Relaxed structures: Fe3Pt2Pd

The outermost plane of Pt on both faces of a (101) film of Fe3Pt2Pd was replaced by Mn, Co or Ag. The film has 24 atoms in its cell. They relaxed, at the in-plane lattice that an earlier step gave it.

A (101) film of Fe3Pt2Pd, about 10 Å thick ({301} on the underlying tetragonal axes), spin-polarized, relaxed in PBEsol:
24
Lattice="11.4385 0 0 0 2.6839 0 0 0 22.5685" pbc="T T F"
Pt 7.468 1.342 6.595
Fe 1.725 0 6.694
Pd 11.082 1.342 7.329
Fe 5.438 0 7.527
Pt 3.328 1.342 8.138
Fe 8.989 0 8.19
Fe 1.138 0 9.047
Pt 6.962 1.342 9.213
Fe 4.785 0 9.976
Pd 10.423 1.342 9.952
Pt 2.651 1.342 10.788
Fe 8.397 0 10.967
Fe 0.522 0 11.602
Pt 6.269 1.342 11.781
Fe 4.134 0 12.593
Pd 9.935 1.342 12.616
Pt 1.958 1.342 13.355
Fe 7.782 0 13.522
Fe 11.369 0 14.378
Pt 5.591 1.342 14.431
Fe 3.482 0 15.042
Pd 9.276 1.342 15.24
Fe 7.194 0 15.874
Pt 1.451 1.342 15.974

A (101) film of Fe3Pt2Pd, about 10 Å thick ({301} on the underlying tetragonal axes), spin-polarized, relaxed in r2SCAN:
24
Lattice="11.4385 0 0 0 2.6839 0 0 0 22.5685" pbc="T T F"
Pt 7.443 1.342 6.397
Fe 1.871 0 6.584
Pd 11.17 1.342 7.163
Fe 5.545 0 7.551
Fe 9.043 0 7.894
Pt 3.41 1.342 8.107
Fe 1.16 0 8.926
Pt 7.195 1.342 9.214
Pd 10.299 1.342 9.826
Fe 4.881 0 9.958
Pt 2.651 1.342 10.758
Fe 8.437 0 11.12
Fe 0.482 0 11.449
Pt 6.268 1.342 11.81
Fe 4.038 0 12.611
Pd 10.059 1.342 12.743
Pt 1.724 1.342 13.354
Fe 7.76 0 13.642
Pt 5.509 1.342 14.461
Fe 11.315 0 14.675
Fe 3.374 0 15.018
Pd 9.188 1.342 15.405
Fe 7.049 0 15.985
Pt 1.477 1.342 16.171

A (101) film of Fe3Pt2Pd, about 10 Å thick ({301} on the underlying tetragonal axes), with Mn for the outermost Pt, spin-polarized, relaxed in PBEsol:
24
Lattice="11.4385 0 0 0 2.6839 0 0 0 22.3367" pbc="T T F"
Mn 7.629 1.342 6.49
Fe 1.718 0 6.598
Pd 11.04 1.342 7.197
Fe 5.514 0 7.368
Pt 3.381 1.342 7.99
Fe 8.982 0 8.148
Fe 1.144 0 8.919
Pt 6.935 1.342 9.08
Fe 4.79 0 9.902
Pd 10.451 1.342 9.852
Pt 2.647 1.342 10.637
Fe 8.382 0 10.827
Fe 0.538 0 11.51
Pt 6.273 1.342 11.699
Fe 4.129 0 12.435
Pd 9.907 1.342 12.484
Pt 1.984 1.342 13.257
Fe 7.776 0 13.418
Fe 11.376 0 14.189
Pt 5.539 1.342 14.347
Fe 3.406 0 14.968
Pd 9.318 1.342 15.14
Fe 7.202 0 15.739
Mn 1.291 1.342 15.847

A (101) film of Fe3Pt2Pd, about 10 Å thick ({301} on the underlying tetragonal axes), with Mn for the outermost Pt, spin-polarized, relaxed in r2SCAN:
24
Lattice="11.4385 0 0 0 2.6839 0 0 0 22.3367" pbc="T T F"
Mn 7.654 1.342 6.265
Fe 1.777 0 6.497
Pd 11.066 1.342 7.069
Fe 5.527 0 7.307
Fe 9.031 0 8.018
Pt 3.405 1.342 7.951
Fe 1.161 0 8.826
Pt 7.019 1.342 9.009
Pd 10.457 1.342 9.811
Fe 4.817 0 9.894
Pt 2.626 1.342 10.632
Fe 8.392 0 10.83
Fe 0.528 0 11.506
Pt 6.293 1.342 11.705
Fe 4.103 0 12.442
Pd 9.9 1.342 12.526
Pt 1.9 1.342 13.327
Fe 7.758 0 13.511
Fe 11.327 0 14.318
Pt 5.514 1.342 14.386
Fe 3.392 0 15.03
Pd 9.291 1.342 15.268
Fe 7.143 0 15.839
Mn 1.266 1.342 16.072

A (101) film of Fe3Pt2Pd, about 10 Å thick ({301} on the underlying tetragonal axes), with Co for the outermost Pt, spin-polarized, relaxed in PBEsol:
24
Lattice="11.4385 0 0 0 2.6839 0 0 0 22.3367" pbc="T T F"
Fe 1.781 0 6.565
Co 7.465 1.342 6.683
Pd 11.095 1.342 7.171
Fe 5.584 0 7.45
Fe 8.954 0 7.921
Pt 3.428 1.342 7.975
Fe 1.156 0 8.87
Pt 7.071 1.342 9.176
Pd 10.334 1.342 9.781
Fe 4.848 0 9.886
Pt 2.663 1.342 10.596
Fe 8.413 0 10.979
Fe 0.507 0 11.357
Pt 6.257 1.342 11.741
Fe 4.071 0 12.45
Pd 10.024 1.342 12.556
Pt 1.848 1.342 13.161
Fe 7.764 0 13.466
Fe 11.404 0 14.416
Pt 5.491 1.342 14.361
Fe 3.336 0 14.887
Pd 9.263 1.342 15.165
Co 1.454 1.342 15.653
Fe 7.138 0 15.772

A (101) film of Fe3Pt2Pd, about 10 Å thick ({301} on the underlying tetragonal axes), with Co for the outermost Pt, spin-polarized, relaxed in r2SCAN:
24
Lattice="11.4385 0 0 0 2.6839 0 0 0 22.3367" pbc="T T F"
Fe 1.874 0 6.479
Co 7.481 1.342 6.496
Pd 11.132 1.342 7.046
Fe 5.684 0 7.37
Fe 8.959 0 7.778
Pt 3.51 1.342 7.937
Fe 1.17 0 8.775
Pt 7.151 1.342 9.15
Pd 10.289 1.342 9.701
Fe 4.871 0 9.919
Pt 2.627 1.342 10.568
Fe 8.452 0 11.023
Fe 0.468 0 11.314
Pt 6.293 1.342 11.768
Fe 4.048 0 12.418
Pd 10.069 1.342 12.636
Pt 1.768 1.342 13.186
Fe 7.75 0 13.561
Pt 5.41 1.342 14.4
Fe 11.399 0 14.558
Fe 3.235 0 14.967
Pd 9.226 1.342 15.291
Co 1.438 1.342 15.841
Fe 7.045 0 15.858

A (101) film of Fe3Pt2Pd, about 10 Å thick ({301} on the underlying tetragonal axes), with Ag for the outermost Pt, spin-polarized, relaxed in PBEsol:
24
Lattice="11.4385 0 0 0 2.6839 0 0 0 22.3367" pbc="T T F"
Ag 7.65 1.342 6.339
Fe 1.65 0 6.61
Pd 10.994 1.342 7.232
Fe 5.392 0 7.41
Pt 3.297 1.342 8.008
Fe 8.987 0 8.289
Fe 1.142 0 8.951
Pt 6.893 1.342 9.018
Fe 4.756 0 9.848
Pd 10.509 1.342 9.882
Fe 8.379 0 10.741
Pt 2.648 1.342 10.697
Fe 0.54 0 11.596
Pt 6.271 1.342 11.64
Fe 4.164 0 12.489
Pd 9.849 1.342 12.455
Pt 2.026 1.342 13.318
Fe 7.778 0 13.386
Fe 11.371 0 14.047
Pt 5.623 1.342 14.329
Fe 3.527 0 14.927
Pd 9.364 1.342 15.105
Fe 7.27 0 15.727
Ag 1.269 1.342 15.998

A (101) film of Fe3Pt2Pd, about 10 Å thick ({301} on the underlying tetragonal axes), with Ag for the outermost Pt, spin-polarized, relaxed in r2SCAN:
24
Lattice="11.4385 0 0 0 2.6839 0 0 0 22.3367" pbc="T T F"
Ag 7.736 1.342 6.221
Fe 1.659 0 6.489
Pd 10.975 1.342 7.131
Fe 5.394 0 7.353
Pt 3.281 1.342 7.94
Fe 9.003 0 8.261
Fe 1.151 0 8.868
Pt 6.904 1.342 8.963
Fe 4.757 0 9.811
Pd 10.565 1.342 9.868
Fe 8.388 0 10.703
Pt 2.636 1.342 10.689
Fe 0.531 0 11.634
Pt 6.283 1.342 11.648
Fe 4.163 0 12.526
Pd 9.793 1.342 12.468
Pt 2.015 1.342 13.373
Fe 7.768 0 13.469
Fe 11.354 0 14.076
Pt 5.638 1.342 14.396
Fe 3.525 0 14.984
Pd 9.382 1.342 15.205
Fe 7.26 0 15.847
Ag 1.183 1.342 16.116
